Relaxed structures: Ti2CoNi2Si4

One point defect at a time was put into Ti2CoNi2Si4: Ni-on-Co antisite; Ni vacancy (next to 5 Si and 3 Ti). The perfect cell has 36 atoms. Its lattice was held, and the atoms relaxed.

Ti2CoNi2Si4 (P3m1), relaxed in PBEsol (our DFT code):
{"group": "P3m1", "cell": {"a": 3.843, "c": 9.576}, "sites": [["Co", "1b", "1/3", "2/3", 0.3376], ["Ni", "1a", 0, 0, 0.0017], ["Ni", "1c", "2/3", "1/3", 0.6592], ["Si", "1a", 0, 0, 0.2544], ["Si", "1b", "1/3", "2/3", 0.5797], ["Si", "1c", "2/3", "1/3", 0.4158], ["Si", "1c", "2/3", "1/3", 0.9155], ["Ti", "1a", 0, 0, 0.7526], ["Ti", "1b", "1/3", "2/3", 0.0837]]}

Ti2CoNi2Si4 (P3m1), relaxed in SOGGA (VASP):
{"group": "P3m1", "cell": {"a": 3.832, "c": 9.549}, "sites": [["Co", "1c", "2/3", "1/3", 0.3375], ["Ni", "1a", 0, 0, 0.659], ["Ni", "1b", "1/3", "2/3", 0.0019], ["Si", "1a", 0, 0, 0.4155], ["Si", "1a", 0, 0, 0.9154], ["Si", "1b", "1/3", "2/3", 0.2547], ["Si", "1c", "2/3", "1/3", 0.5794], ["Ti", "1b", "1/3", "2/3", 0.7527], ["Ti", "1c", "2/3", "1/3", 0.0838]]}

Ti2CoNi2Si4 (P3m1), relaxed in r2SCAN+rVV10 (our DFT code):
{"group": "P3m1", "cell": {"a": 3.846, "c": 9.591}, "sites": [["Co", "1b", "1/3", "2/3", 0.3376], ["Ni", "1a", 0, 0, 0.0015], ["Ni", "1c", "2/3", "1/3", 0.6587], ["Si", "1a", 0, 0, 0.2554], ["Si", "1b", "1/3", "2/3", 0.5788], ["Si", "1c", "2/3", "1/3", 0.4161], ["Si", "1c", "2/3", "1/3", 0.9156], ["Ti", "1a", 0, 0, 0.7523], ["Ti", "1b", "1/3", "2/3", 0.084]]}

A neutral Ni-on-Co antisite in Ti2CoNi2Si4 (P3m1), 36-atom cell, relaxed in r2SCAN (our DFT code):
{"group": "P3m1", "cell": {"a": 7.708, "c": 9.609}, "sites": [["Co", "3d", 0.5001, 0.0001, 0.6625], ["Ni", "1a", 0, 0, 0.6615], ["Ni", "1b", "1/3", "2/3", 0.9991], ["Ni", "1c", "2/3", "1/3", 0.3406], ["Ni", "3d", 0.1666, 0.3331, 0.3415], ["Ni", "3d", 0.3328, 0.1664, 0.9984], ["Si", "1a", 0, 0, 0.4189], ["Si", "1b", "1/3", "2/3", 0.7446], ["Si", "1c", "2/3", "1/3", 0.0841], ["Si", "1c", "2/3", "1/3", 0.5832], ["Si", "3d", 0.1669, 0.3338, 0.0851], ["Si", "3d", 0.169, 0.3381, 0.5832], ["Si", "3d", 0.3368, 0.1684, 0.7444], ["Si", "3d", 0.5003, 0.0005, 0.4205], ["Ti", "1a", 0, 0, 0.9198], ["Ti", "1b", "1/3", "2/3", 0.2488], ["Ti", "3d", 0.0007, 0.5003, 0.9161], ["Ti", "3d", 0.3337, 0.1669, 0.248]]}

A neutral Ni-on-Co antisite in Ti2CoNi2Si4 (P3m1), 36-atom cell, relaxed in PBEsol (our DFT code):
{"group": "P3m1", "cell": {"a": 7.685, "c": 9.576}, "sites": [["Co", "3d", 0.5001, 0.0002, 0.6628], ["Ni", "1a", 0, 0, 0.6617], ["Ni", "1b", "1/3", "2/3", 0.9989], ["Ni", "1c", "2/3", "1/3", 0.3399], ["Ni", "3d", 0.1666, 0.3332, 0.3408], ["Ni", "3d", 0.3329, 0.1664, 0.9983], ["Si", "1a", 0, 0, 0.4181], ["Si", "1b", "1/3", "2/3", 0.7459], ["Si", "1c", "2/3", "1/3", 0.0843], ["Si", "1c", "2/3", "1/3", "7/12"], ["Si", "3d", 0.1669, 0.3338, 0.0853], ["Si", "3d", 0.169, 0.338, 0.5834], ["Si", "3d", 0.3366, 0.1683, 0.7457], ["Si", "3d", 0.5003, 0.0006, 0.4196], ["Ti", "1a", 0, 0, 0.92], ["Ti", "1b", "1/3", "2/3", 0.2484], ["Ti", "3d", 0.0006, 0.5003, 0.9164], ["Ti", "3d", 0.3336, 0.1668, 0.2476]]}

A neutral Ni-on-Co antisite in Ti2CoNi2Si4 (P3m1), 36-atom cell, relaxed in SOGGA (VASP):
{"group": "P3m1", "cell": {"a": 7.664, "c": 9.549}, "sites": [["Co", "3d", 0.5001, 0.0002, 0.6628], ["Ni", "1a", 0, 0, 0.6617], ["Ni", "1b", "1/3", "2/3", 0.9988], ["Ni", "1c", "2/3", "1/3", 0.3401], ["Ni", "3d", 0.1666, 0.3332, 0.3409], ["Ni", "3d", 0.3329, 0.1665, 0.9981], ["Si", "1a", 0, 0, 0.4183], ["Si", "1b", "1/3", "2/3", 0.7455], ["Si", "1c", "2/3", "1/3", 0.0844], ["Si", "1c", "2/3", "1/3", 0.5836], ["Si", "3d", 0.1669, 0.3338, 0.0854], ["Si", "3d", 0.1689, 0.3378, 0.5836], ["Si", "3d", 0.3365, 0.1683, 0.7454], ["Si", "3d", 0.5003, 0.0005, 0.4199], ["Ti", "1a", 0, 0, 0.9198], ["Ti", "1b", "1/3", "2/3", 0.2484], ["Ti", "3d", 0.0006, 0.5003, 0.9163], ["Ti", "3d", 0.3336, 0.1668, 0.2475]]}

A neutral Ni-on-Co antisite in Ti2CoNi2Si4 (P3m1), 36-atom cell, relaxed in r2SCAN+rVV10 (our DFT code):
{"group": "P3m1", "cell": {"a": 7.693, "c": 9.591}, "sites": [["Co", "3d", 0.5001, 0.0001, 0.6626], ["Ni", "1a", 0, 0, 0.6616], ["Ni", "1b", "1/3", "2/3", 0.9991], ["Ni", "1c", "2/3", "1/3", 0.3404], ["Ni", "3d", 0.1666, 0.3331, 0.3413], ["Ni", "3d", 0.3328, 0.1664, 0.9983], ["Si", "1a", 0, 0, 0.419], ["Si", "1b", "1/3", "2/3", 0.7448], ["Si", "1c", "2/3", "1/3", 0.0842], ["Si", "1c", "2/3", "1/3", 0.5831], ["Si", "3d", 0.1669, 0.3338, 0.0851], ["Si", "3d", 0.169, 0.338, 0.5831], ["Si", "3d", 0.3367, 0.1684, 0.7446], ["Si", "3d", 0.5003, 0.0006, 0.4206], ["Ti", "1a", 0, 0, 0.9198], ["Ti", "1b", "1/3", "2/3", 0.2488], ["Ti", "3d", 0.0007, 0.5003, 0.9162], ["Ti", "3d", 0.3337, 0.1668, 0.2479]]}

A neutral Ni vacancy (next to 5 Si and 3 Ti) in Ti2CoNi2Si4 (P3m1), 36-atom cell, relaxed in r2SCAN (our DFT code):
{"group": "P3m1", "cell": {"a": 7.708, "c": 9.609}, "sites": [["Co", "1b", "1/3", "2/3", 0.661], ["Co", "3d", 0.3317, 0.1658, 0.6606], ["Ni", "1c", "2/3", "1/3", 0.9977], ["Ni", "3d", 0.0018, 0.5009, 0.3408], ["Ni", "3d", 0.1672, 0.3344, 0.9999], ["Si", "1a", 0, 0, 0.072], ["Si", "1a", 0, 0, 0.5853], ["Si", "1b", "1/3", "2/3", 0.4149], ["Si", "1c", "2/3", "1/3", 0.7419], ["Si", "3d", 0.0026, 0.5013, 0.5835], ["Si", "3d", 0.0051, 0.5025, 0.0891], ["Si", "3d", 0.1678, 0.3355, 0.7453], ["Si", "3d", 0.3405, 0.1703, 0.4221], ["Ti", "1b", "1/3", "2/3", 0.9161], ["Ti", "1c", "2/3", "1/3", 0.2441], ["Ti", "3d", 0.1492, 0.2984, 0.2526], ["Ti", "3d", 0.3365, 0.1682, 0.9148]]}

A neutral Ni vacancy (next to 5 Si and 3 Ti) in Ti2CoNi2Si4 (P3m1), 36-atom cell, relaxed in PBEsol (our DFT code):
{"group": "P3m1", "cell": {"a": 7.685, "c": 9.576}, "sites": [["Co", "1b", "1/3", "2/3", 0.6614], ["Co", "3d", 0.3315, 0.1657, 0.6609], ["Ni", "1c", "2/3", "1/3", 0.9977], ["Ni", "3d", 0.002, 0.501, 0.3403], ["Ni", "3d", 0.1672, 0.3345, 0.9999], ["Si", "1a", 0, 0, 0.0724], ["Si", "1a", 0, 0, 0.5811], ["Si", "1b", "1/3", "2/3", 0.4144], ["Si", "1c", "2/3", "1/3", 0.7428], ["Si", "3d", 0.0027, 0.5013, 0.584], ["Si", "3d", 0.005, 0.5025, 0.0893], ["Si", "3d", 0.1674, 0.3348, 0.7465], ["Si", "3d", 0.3391, 0.1695, 0.4214], ["Ti", "1b", "1/3", "2/3", 0.9162], ["Ti", "1c", "2/3", "1/3", 0.2441], ["Ti", "3d", 0.1491, 0.2982, 0.2523], ["Ti", "3d", 0.3364, 0.1682, 0.9151]]}

A neutral Ni vacancy (next to 5 Si and 3 Ti) in Ti2CoNi2Si4 (P3m1), 36-atom cell, relaxed in SOGGA (VASP):
{"group": "P3m1", "cell": {"a": 7.664, "c": 9.549}, "sites": [["Co", "1c", "2/3", "1/3", 0.6616], ["Co", "3d", 0.1677, 0.3354, 0.661], ["Ni", "1a", 0, 0, 0.9976], ["Ni", "3d", 0.3356, 0.1678, 0.3405], ["Ni", "3d", 0.5006, 0.0012, 0.9999], ["Si", "1a", 0, 0, 0.7423], ["Si", "1b", "1/3", "2/3", 0.0719], ["Si", "1b", "1/3", "2/3", 0.5776], ["Si", "1c", "2/3", "1/3", 0.4149], ["Si", "3d", 0.1634, 0.3267, 0.4219], ["Si", "3d", 0.3362, 0.1681, 0.5845], ["Si", "3d", 0.3386, 0.1693, 0.0895], ["Si", "3d", 0.5005, 0.0009, 0.7462], ["Ti", "1a", 0, 0, 0.244], ["Ti", "1c", "2/3", "1/3", 0.9159], ["Ti", "3d", 0.0357, 0.5179, 0.2525], ["Ti", "3d", 0.1651, 0.3302, 0.9151]]}

A neutral Ni vacancy (next to 5 Si and 3 Ti) in Ti2CoNi2Si4 (P3m1), 36-atom cell, relaxed in r2SCAN+rVV10 (our DFT code):
{"group": "P3m1", "cell": {"a": 7.693, "c": 9.591}, "sites": [["Co", "1b", "1/3", "2/3", 0.6612], ["Co", "3d", 0.3316, 0.1658, 0.6607], ["Ni", "1c", "2/3", "1/3", 0.9977], ["Ni", "3d", 0.0019, 0.5009, 0.3407], ["Ni", "3d", 0.1672, 0.3344, 0.9999], ["Si", "1a", 0, 0, 0.072], ["Si", "1a", 0, 0, 0.5836], ["Si", "1b", "1/3", "2/3", 0.415], ["Si", "1c", "2/3", "1/3", 0.742], ["Si", "3d", 0.0026, 0.5013, 0.5836], ["Si", "3d", 0.0052, 0.5026, 0.0892], ["Si", "3d", 0.1676, 0.3353, 0.7454], ["Si", "3d", 0.3405, 0.1702, 0.4222], ["Ti", "1b", "1/3", "2/3", 0.9161], ["Ti", "1c", "2/3", "1/3", 0.2441], ["Ti", "3d", 0.1491, 0.2982, 0.2527], ["Ti", "3d", 0.3365, 0.1683, 0.9149]]}
